Relaxed structures: GeSiC

A uniaxial stress strained GeSiC along [0001]. Positive strain is tensile. The atoms and the rest of the lattice relaxed, so that the only stress is the imposed one.

GeSiC (P3m1), -1% uniaxial strain along [0001], relaxed in r2SCAN:
{"group": "P3m1", "cell": {"a": 3.356, "c": 8.586}, "sites": [["C", "1b", "1/3", "2/3", 0.8341], ["C", "1c", "2/3", "1/3", 0.4168], ["Ge", "1a", 0, 0, 0.7588], ["Ge", "1b", "1/3", "2/3", 0.0633], ["Si", "1a", 0, 0, 0.4803], ["Si", "1c", "2/3", "1/3", 0.1967]]}

GeSiC (P3m1), -1% uniaxial strain along [0001], relaxed in PBEsol:
{"group": "P3m1", "cell": {"a": 3.328, "c": 8.645}, "sites": [["C", "1b", "1/3", "2/3", 0.8334], ["C", "1c", "2/3", "1/3", 0.4182], ["Ge", "1a", 0, 0, 0.7578], ["Ge", "1b", "1/3", "2/3", 0.0607], ["Si", "1a", 0, 0, 0.4805], ["Si", "1c", "2/3", "1/3", 0.1994]]}

GeSiC (P3m1), -1% uniaxial strain along [0001], relaxed in r2SCAN+SOC:
{"group": "P3m1", "cell": {"a": 3.357, "c": 8.585}, "sites": [["C", "1b", "1/3", "2/3", 0.8342], ["C", "1c", "2/3", "1/3", 0.4168], ["Ge", "1a", 0, 0, 0.7589], ["Ge", "1b", "1/3", "2/3", 0.0634], ["Si", "1a", 0, 0, 0.4802], ["Si", "1c", "2/3", "1/3", 0.1965]]}

GeSiC (P3m1), -1% uniaxial strain along [0001], relaxed in HSE06:
{"group": "P3m1", "cell": {"a": 3.368, "c": 8.526}, "sites": [["C", "1b", "1/3", "2/3", 0.8341], ["C", "1c", "2/3", "1/3", 0.4165], ["Ge", "1a", 0, 0, 0.7602], ["Ge", "1b", "1/3", "2/3", 0.0646], ["Si", "1a", 0, 0, 0.4796], ["Si", "1c", "2/3", "1/3", 0.195]]}

GeSiC (P3m1), -2% uniaxial strain along [0001], relaxed in r2SCAN:
{"group": "P3m1", "cell": {"a": 3.37, "c": 8.5}, "sites": [["C", "1b", "1/3", "2/3", 0.8338], ["C", "1c", "2/3", "1/3", 0.4172], ["Ge", "1a", 0, 0, 0.7592], ["Ge", "1b", "1/3", "2/3", 0.0645], ["Si", "1a", 0, 0, 0.4797], ["Si", "1c", "2/3", "1/3", 0.1955]]}

GeSiC (P3m1), -2% uniaxial strain along [0001], relaxed in PBEsol:
{"group": "P3m1", "cell": {"a": 3.34, "c": 8.558}, "sites": [["C", "1b", "1/3", "2/3", 0.833], ["C", "1c", "2/3", "1/3", 0.4188], ["Ge", "1a", 0, 0, 0.758], ["Ge", "1b", "1/3", "2/3", 0.0618], ["Si", "1a", 0, 0, 0.4799], ["Si", "1c", "2/3", "1/3", 0.1986]]}

GeSiC (P3m1), -2% uniaxial strain along [0001], relaxed in r2SCAN+SOC:
{"group": "P3m1", "cell": {"a": 3.371, "c": 8.498}, "sites": [["C", "1b", "1/3", "2/3", 0.8338], ["C", "1c", "2/3", "1/3", 0.4172], ["Ge", "1a", 0, 0, 0.7593], ["Ge", "1b", "1/3", "2/3", 0.0645], ["Si", "1a", 0, 0, 0.4797], ["Si", "1c", "2/3", "1/3", 0.1955]]}

GeSiC (P3m1), -2% uniaxial strain along [0001], relaxed in HSE06:
{"group": "P3m1", "cell": {"a": 3.373, "c": 8.44}, "sites": [["C", "1b", "1/3", "2/3", 0.8332], ["C", "1c", "2/3", "1/3", 0.4176], ["Ge", "1a", 0, 0, 0.76], ["Ge", "1b", "1/3", "2/3", 0.0649], ["Si", "1a", 0, 0, 0.4792], ["Si", "1c", "2/3", "1/3", 0.195]]}

GeSiC (P3m1), -3% uniaxial strain along [0001], relaxed in r2SCAN:
{"group": "P3m1", "cell": {"a": 3.384, "c": 8.413}, "sites": [["C", "1b", "1/3", "2/3", 0.8333], ["C", "1c", "2/3", "1/3", 0.4177], ["Ge", "1a", 0, 0, 0.7597], ["Ge", "1b", "1/3", "2/3", 0.0656], ["Si", "1a", 0, 0, 0.4793], ["Si", "1c", "2/3", "1/3", 0.1944]]}

GeSiC (P3m1), -3% uniaxial strain along [0001], relaxed in PBEsol:
{"group": "P3m1", "cell": {"a": 3.35, "c": 8.471}, "sites": [["C", "1b", "1/3", "2/3", 0.8323], ["C", "1c", "2/3", "1/3", 0.4197], ["Ge", "1a", 0, 0, 0.758], ["Ge", "1b", "1/3", "2/3", 0.0624], ["Si", "1a", 0, 0, 0.4792], ["Si", "1c", "2/3", "1/3", 0.1984]]}

GeSiC (P3m1), -3% uniaxial strain along [0001], relaxed in r2SCAN+SOC:
{"group": "P3m1", "cell": {"a": 3.384, "c": 8.411}, "sites": [["C", "1b", "1/3", "2/3", 0.8332], ["C", "1c", "2/3", "1/3", 0.4177], ["Ge", "1a", 0, 0, 0.7597], ["Ge", "1b", "1/3", "2/3", 0.0656], ["Si", "1a", 0, 0, 0.4793], ["Si", "1c", "2/3", "1/3", 0.1945]]}

GeSiC (P3m1), -3% uniaxial strain along [0001], relaxed in HSE06:
{"group": "P3m1", "cell": {"a": 3.383, "c": 8.354}, "sites": [["C", "1b", "1/3", "2/3", 0.8325], ["C", "1c", "2/3", "1/3", 0.4183], ["Ge", "1a", 0, 0, 0.7603], ["Ge", "1b", "1/3", "2/3", 0.0657], ["Si", "1a", 0, 0, 0.4788], ["Si", "1c", "2/3", "1/3", 0.1944]]}

GeSiC (P3m1), -3% uniaxial strain along [0001], other dimensions held, relaxed in r2SCAN:
{"group": "P3m1", "cell": {"a": 3.346, "c": 8.413}, "sites": [["C", "1b", "1/3", "2/3", 0.8328], ["C", "1c", "2/3", "1/3", 0.4186], ["Ge", "1a", 0, 0, 0.7587], ["Ge", "1b", "1/3", "2/3", 0.0639], ["Si", "1a", 0, 0, 0.4796], ["Si", "1c", "2/3", "1/3", 0.1965]]}

GeSiC (P3m1), -3% uniaxial strain along [0001], other dimensions held, relaxed in PBEsol:
{"group": "P3m1", "cell": {"a": 3.313, "c": 8.471}, "sites": [["C", "1b", "1/3", "2/3", 0.8321], ["C", "1c", "2/3", "1/3", 0.4201], ["Ge", "1a", 0, 0, 0.7574], ["Ge", "1b", "1/3", "2/3", 0.0612], ["Si", "1a", 0, 0, 0.4797], ["Si", "1c", "2/3", "1/3", 0.1995]]}

GeSiC (P3m1), -3% uniaxial strain along [0001], other dimensions held, relaxed in r2SCAN+SOC:
{"group": "P3m1", "cell": {"a": 3.346, "c": 8.411}, "sites": [["C", "1b", "1/3", "2/3", 0.8328], ["C", "1c", "2/3", "1/3", 0.4186], ["Ge", "1a", 0, 0, 0.7587], ["Ge", "1b", "1/3", "2/3", 0.0639], ["Si", "1a", 0, 0, 0.4796], ["Si", "1c", "2/3", "1/3", 0.1964]]}

GeSiC (P3m1), -3% uniaxial strain along [0001], other dimensions held, relaxed in HSE06:
{"group": "P3m1", "cell": {"a": 3.36, "c": 8.354}, "sites": [["C", "1b", "1/3", "2/3", 0.8324], ["C", "1c", "2/3", "1/3", 0.4186], ["Ge", "1a", 0, 0, 0.7599], ["Ge", "1b", "1/3", "2/3", 0.0649], ["Si", "1a", 0, 0, 0.479], ["Si", "1c", "2/3", "1/3", 0.1952]]}
